Relaxed structures: Rb2K2AgAuP2

Biaxial strain was applied to Rb2K2AgAuP2 in the (010) plane. Positive strain is tensile. Indices refer to the conventional cell of the ordered crystal (Pm). The atoms and the rest of the lattice relaxed, so that the only stress is the imposed one.

Rb2K2AgAuP2 (Pm), relaxed in HSE06 (VASP):
{"group": "Pm", "cell": {"a": 6.356, "b": 12.397, "c": 6.36, "beta": 105.45}, "sites": [["Ag", "2c", 0.3269, 0.3776, 0.6724], ["Au", "2c", 0.3272, 0.129, 0.6719], ["K", "1a", 0.5122, 0, 0.1939], ["K", "1b", 0.5174, 0.5, 0.2045], ["K", "2c", 0.7996, 0.248, 0.4854], ["P", "1a", 0.0991, 0, 0.4331], ["P", "1b", 0.0815, 0.5, 0.4201], ["P", "2c", 0.5746, 0.25, 0.9117], ["Rb", "1a", 0.8562, 0, 0.8562], ["Rb", "1b", 0.8588, 0.5, 0.8605], ["Rb", "2c", 0.1412, 0.2485, 0.1425]]}

Rb2K2AgAuP2 (Pm), relaxed in PBEsol (VASP):
{"group": "Pm", "cell": {"a": 6.274, "b": 12.139, "c": 6.278, "beta": 105.47}, "sites": [["Ag", "2c", 0.3274, 0.3779, 0.6736], ["Au", "2c", 0.3257, 0.1294, 0.6715], ["K", "1a", 0.5105, 0, 0.1918], ["K", "1b", 0.5159, 0.5, 0.2034], ["K", "2c", 0.8011, 0.2485, 0.487], ["P", "1a", 0.0945, 0, 0.4281], ["P", "1b", 0.0801, 0.5, 0.4185], ["P", "2c", 0.5779, 0.2506, 0.9148], ["Rb", "1a", 0.8547, 0, 0.8539], ["Rb", "1b", 0.8587, 0.5, 0.8596], ["Rb", "2c", 0.1428, 0.2487, 0.1434]]}

Rb2K2AgAuP2 (Pm), relaxed in r2SCAN (VASP):
{"group": "Pm", "cell": {"a": 6.327, "b": 12.298, "c": 6.331, "beta": 105.35}, "sites": [["Ag", "2c", 0.3274, 0.3784, 0.6736], ["Au", "2c", 0.3256, 0.13, 0.6716], ["K", "1a", 0.5106, 0, 0.1903], ["K", "1b", 0.5172, 0.5, 0.2027], ["K", "2c", 0.802, 0.248, 0.4862], ["P", "1a", 0.0974, 0, 0.4314], ["P", "1b", 0.0806, 0.5, 0.4191], ["P", "2c", 0.5761, 0.2506, 0.9133], ["Rb", "1a", 0.8538, 0, 0.8549], ["Rb", "1b", 0.8583, 0.5, 0.8602], ["Rb", "2c", 0.1419, 0.2486, 0.1439]]}

Rb2K2AgAuP2 (Pm), -1.5% biaxial strain in the (010) plane, relaxed in HSE06 (VASP):
{"group": "Pm", "cell": {"a": 6.261, "b": 12.578, "c": 6.264, "beta": 105.45}, "sites": [["Ag", "2c", 0.3271, 0.3776, 0.6726], ["Au", "2c", 0.327, 0.129, 0.6717], ["K", "1a", 0.5136, 0, 0.1968], ["K", "1b", 0.5179, 0.5, 0.2062], ["K", "2c", 0.7974, 0.2479, 0.4844], ["P", "1a", 0.0986, 0, 0.4324], ["P", "1b", 0.082, 0.5, 0.4194], ["P", "2c", 0.5752, 0.2501, 0.9116], ["Rb", "1a", 0.8571, 0, 0.8569], ["Rb", "1b", 0.8591, 0.5, 0.8598], ["Rb", "2c", 0.1412, 0.2486, 0.1419]]}

Rb2K2AgAuP2 (Pm), -1.5% biaxial strain in the (010) plane, relaxed in PBEsol (VASP):
{"group": "Pm", "cell": {"a": 6.18, "b": 12.304, "c": 6.184, "beta": 105.47}, "sites": [["Ag", "2c", 0.3277, 0.378, 0.6738], ["Au", "2c", 0.3253, 0.1295, 0.6714], ["K", "1a", 0.5115, 0, 0.1944], ["K", "1b", 0.5165, 0.5, 0.2047], ["K", "2c", 0.7992, 0.2484, 0.4862], ["P", "1a", 0.0939, 0, 0.4275], ["P", "1b", 0.0803, 0.5, 0.4173], ["P", "2c", 0.5788, 0.2508, 0.9151], ["Rb", "1a", 0.8549, 0, 0.8544], ["Rb", "1b", 0.8588, 0.5, 0.8588], ["Rb", "2c", 0.143, 0.2488, 0.1431]]}

Rb2K2AgAuP2 (Pm), -1.5% biaxial strain in the (010) plane, relaxed in r2SCAN (VASP):
{"group": "Pm", "cell": {"a": 6.232, "b": 12.469, "c": 6.236, "beta": 105.34}, "sites": [["Ag", "2c", 0.3277, 0.3784, 0.674], ["Au", "2c", 0.3254, 0.1299, 0.6713], ["K", "1a", 0.5118, 0, 0.1924], ["K", "1b", 0.5175, 0.5, 0.2043], ["K", "2c", 0.8002, 0.2479, 0.4854], ["P", "1a", 0.0969, 0, 0.4304], ["P", "1b", 0.081, 0.5, 0.4186], ["P", "2c", 0.5769, 0.2506, 0.9133], ["Rb", "1a", 0.8541, 0, 0.8551], ["Rb", "1b", 0.858, 0.5, 0.8596], ["Rb", "2c", 0.1421, 0.2487, 0.1439]]}

Rb2K2AgAuP2 (Pm), -0.75% biaxial strain in the (010) plane, relaxed in HSE06 (VASP):
{"group": "Pm", "cell": {"a": 6.309, "b": 12.485, "c": 6.312, "beta": 105.45}, "sites": [["Ag", "2c", 0.327, 0.3777, 0.6725], ["Au", "2c", 0.3272, 0.129, 0.6718], ["K", "1a", 0.513, 0, 0.1956], ["K", "1b", 0.5176, 0.5, 0.2054], ["K", "2c", 0.7984, 0.248, 0.4848], ["P", "1a", 0.0988, 0, 0.4327], ["P", "1b", 0.0816, 0.5, 0.4196], ["P", "2c", 0.5749, 0.2501, 0.9117], ["Rb", "1a", 0.8567, 0, 0.8566], ["Rb", "1b", 0.8591, 0.5, 0.8602], ["Rb", "2c", 0.1411, 0.2485, 0.1421]]}

Rb2K2AgAuP2 (Pm), -0.75% biaxial strain in the (010) plane, relaxed in PBEsol (VASP):
{"group": "Pm", "cell": {"a": 6.227, "b": 12.219, "c": 6.231, "beta": 105.47}, "sites": [["Ag", "2c", 0.3276, 0.378, 0.6737], ["Au", "2c", 0.3255, 0.1295, 0.6715], ["K", "1a", 0.5109, 0, 0.1932], ["K", "1b", 0.5163, 0.5, 0.2041], ["K", "2c", 0.8001, 0.2484, 0.4866], ["P", "1a", 0.0941, 0, 0.4278], ["P", "1b", 0.0802, 0.5, 0.4178], ["P", "2c", 0.5784, 0.2507, 0.915], ["Rb", "1a", 0.8548, 0, 0.8542], ["Rb", "1b", 0.8589, 0.5, 0.8591], ["Rb", "2c", 0.1428, 0.2488, 0.1432]]}

Rb2K2AgAuP2 (Pm), -0.75% biaxial strain in the (010) plane, relaxed in r2SCAN (VASP):
{"group": "Pm", "cell": {"a": 6.279, "b": 12.38, "c": 6.283, "beta": 105.34}, "sites": [["Ag", "2c", 0.3277, 0.3784, 0.6739], ["Au", "2c", 0.3254, 0.1299, 0.6714], ["K", "1a", 0.5111, 0, 0.1914], ["K", "1b", 0.5175, 0.5, 0.2036], ["K", "2c", 0.801, 0.2479, 0.4858], ["P", "1a", 0.0969, 0, 0.4308], ["P", "1b", 0.081, 0.5, 0.4189], ["P", "2c", 0.5766, 0.2505, 0.9134], ["Rb", "1a", 0.8539, 0, 0.8551], ["Rb", "1b", 0.8583, 0.5, 0.8599], ["Rb", "2c", 0.142, 0.2486, 0.1438]]}

Rb2K2AgAuP2 (Pm), +0.75% biaxial strain in the (010) plane, relaxed in HSE06 (VASP):
{"group": "Pm", "cell": {"a": 6.404, "b": 12.318, "c": 6.407, "beta": 105.45}, "sites": [["Ag", "2c", 0.3266, 0.3776, 0.6722], ["Au", "2c", 0.3274, 0.129, 0.6721], ["K", "1a", 0.5114, 0, 0.1923], ["K", "1b", 0.517, 0.5, 0.2034], ["K", "2c", 0.8009, 0.2481, 0.4859], ["P", "1a", 0.0996, 0, 0.4336], ["P", "1b", 0.0813, 0.5, 0.4206], ["P", "2c", 0.5741, 0.25, 0.9115], ["Rb", "1a", 0.8556, 0, 0.8557], ["Rb", "1b", 0.8585, 0.5, 0.8607], ["Rb", "2c", 0.1412, 0.2484, 0.143]]}

Rb2K2AgAuP2 (Pm), +0.75% biaxial strain in the (010) plane, relaxed in PBEsol (VASP):
{"group": "Pm", "cell": {"a": 6.321, "b": 12.065, "c": 6.325, "beta": 105.47}, "sites": [["Ag", "2c", 0.3272, 0.3779, 0.6735], ["Au", "2c", 0.3258, 0.1294, 0.6717], ["K", "1a", 0.5098, 0, 0.1904], ["K", "1b", 0.5157, 0.5, 0.2025], ["K", "2c", 0.8023, 0.2485, 0.4874], ["P", "1a", 0.0949, 0, 0.4288], ["P", "1b", 0.0801, 0.5, 0.419], ["P", "2c", 0.5773, 0.2505, 0.9145], ["Rb", "1a", 0.8542, 0, 0.8537], ["Rb", "1b", 0.8584, 0.5, 0.8598], ["Rb", "2c", 0.1428, 0.2487, 0.1438]]}

Rb2K2AgAuP2 (Pm), +0.75% biaxial strain in the (010) plane, relaxed in r2SCAN (VASP):
{"group": "Pm", "cell": {"a": 6.374, "b": 12.222, "c": 6.378, "beta": 105.34}, "sites": [["Ag", "2c", 0.3272, 0.3784, 0.6736], ["Au", "2c", 0.3258, 0.13, 0.6717], ["K", "1a", 0.51, 0, 0.1885], ["K", "1b", 0.5168, 0.5, 0.2021], ["K", "2c", 0.803, 0.248, 0.4867], ["P", "1a", 0.098, 0, 0.4318], ["P", "1b", 0.0805, 0.5, 0.4198], ["P", "2c", 0.5756, 0.2506, 0.9132], ["Rb", "1a", 0.8537, 0, 0.8544], ["Rb", "1b", 0.8582, 0.5, 0.8607], ["Rb", "2c", 0.1418, 0.2485, 0.1442]]}

Rb2K2AgAuP2 (Pm), +1.5% biaxial strain in the (010) plane, relaxed in HSE06 (VASP):
{"group": "Pm", "cell": {"a": 6.452, "b": 12.244, "c": 6.455, "beta": 105.45}, "sites": [["Ag", "2c", 0.3264, 0.3776, 0.6721], ["Au", "2c", 0.3275, 0.129, 0.6723], ["K", "1a", 0.5105, 0, 0.1905], ["K", "1b", 0.5168, 0.5, 0.2022], ["K", "2c", 0.8025, 0.2481, 0.4865], ["P", "1a", 0.1001, 0, 0.4343], ["P", "1b", 0.0813, 0.5, 0.4211], ["P", "2c", 0.5735, 0.25, 0.9113], ["Rb", "1a", 0.8548, 0, 0.8553], ["Rb", "1b", 0.858, 0.5, 0.8608], ["Rb", "2c", 0.1414, 0.2484, 0.1437]]}

Rb2K2AgAuP2 (Pm), +1.5% biaxial strain in the (010) plane, relaxed in PBEsol (VASP):
{"group": "Pm", "cell": {"a": 6.368, "b": 11.996, "c": 6.373, "beta": 105.47}, "sites": [["Ag", "2c", 0.327, 0.3778, 0.6733], ["Au", "2c", 0.326, 0.1293, 0.672], ["K", "1a", 0.509, 0, 0.1888], ["K", "1b", 0.5153, 0.5, 0.2013], ["K", "2c", 0.8037, 0.2485, 0.488], ["P", "1a", 0.0954, 0, 0.4295], ["P", "1b", 0.0803, 0.5, 0.4197], ["P", "2c", 0.5766, 0.2505, 0.9142], ["Rb", "1a", 0.8536, 0, 0.8533], ["Rb", "1b", 0.858, 0.5, 0.86], ["Rb", "2c", 0.1429, 0.2486, 0.1444]]}

Rb2K2AgAuP2 (Pm), +1.5% biaxial strain in the (010) plane, relaxed in r2SCAN (VASP):
{"group": "Pm", "cell": {"a": 6.422, "b": 12.151, "c": 6.426, "beta": 105.34}, "sites": [["Ag", "2c", 0.3269, 0.3784, 0.6735], ["Au", "2c", 0.3259, 0.13, 0.6719], ["K", "1a", 0.5092, 0, 0.1868], ["K", "1b", 0.5167, 0.5, 0.2011], ["K", "2c", 0.8042, 0.248, 0.487], ["P", "1a", 0.0986, 0, 0.4326], ["P", "1b", 0.0804, 0.5, 0.4203], ["P", "2c", 0.5749, 0.2505, 0.913], ["Rb", "1a", 0.8534, 0, 0.8541], ["Rb", "1b", 0.8579, 0.5, 0.8608], ["Rb", "2c", 0.142, 0.2485, 0.1447]]}

Rb2K2AgAuP2 (Pm), +1.5% biaxial strain in the (010) plane, other dimensions held, relaxed in HSE06 (VASP):
{"group": "Pm", "cell": {"a": 6.452, "b": 12.4, "c": 6.455, "beta": 105.45}, "sites": [["Ag", "2c", 0.3266, 0.3777, 0.672], ["Au", "2c", 0.3278, 0.1292, 0.6721], ["K", "1a", 0.5095, 0, 0.1902], ["K", "1b", 0.5163, 0.5, 0.2029], ["K", "2c", 0.8021, 0.2481, 0.4872], ["P", "1a", 0.1027, 0, 0.4363], ["P", "1b", 0.0832, 0.5, 0.4223], ["P", "2c", 0.572, 0.2502, 0.9092], ["Rb", "1a", 0.8543, 0, 0.8547], ["Rb", "1b", 0.8581, 0.5, 0.8609], ["Rb", "2c", 0.1415, 0.2484, 0.1438]]}

Rb2K2AgAuP2 (Pm), +1.5% biaxial strain in the (010) plane, other dimensions held, relaxed in PBEsol (VASP):
{"group": "Pm", "cell": {"a": 6.368, "b": 12.139, "c": 6.373, "beta": 105.47}, "sites": [["Ag", "2c", 0.3272, 0.378, 0.6734], ["Au", "2c", 0.326, 0.1296, 0.6717], ["K", "1a", 0.5082, 0, 0.1882], ["K", "1b", 0.5151, 0.5, 0.2018], ["K", "2c", 0.8034, 0.2485, 0.4884], ["P", "1a", 0.0981, 0, 0.4315], ["P", "1b", 0.0821, 0.5, 0.4209], ["P", "2c", 0.5752, 0.2507, 0.9122], ["Rb", "1a", 0.8529, 0, 0.8527], ["Rb", "1b", 0.8578, 0.5, 0.8598], ["Rb", "2c", 0.1432, 0.2486, 0.1449]]}

Rb2K2AgAuP2 (Pm), +1.5% biaxial strain in the (010) plane, other dimensions held, relaxed in r2SCAN (VASP):
{"group": "Pm", "cell": {"a": 6.422, "b": 12.298, "c": 6.426, "beta": 105.34}, "sites": [["Ag", "2c", 0.3272, 0.3786, 0.6734], ["Au", "2c", 0.326, 0.1302, 0.6717], ["K", "1a", 0.5081, 0, 0.186], ["K", "1b", 0.5162, 0.5, 0.2014], ["K", "2c", 0.8044, 0.248, 0.4878], ["P", "1a", 0.1012, 0, 0.4345], ["P", "1b", 0.0822, 0.5, 0.4216], ["P", "2c", 0.5735, 0.2507, 0.911], ["Rb", "1a", 0.8523, 0, 0.8533], ["Rb", "1b", 0.8577, 0.5, 0.8609], ["Rb", "2c", 0.1421, 0.2484, 0.1452]]}
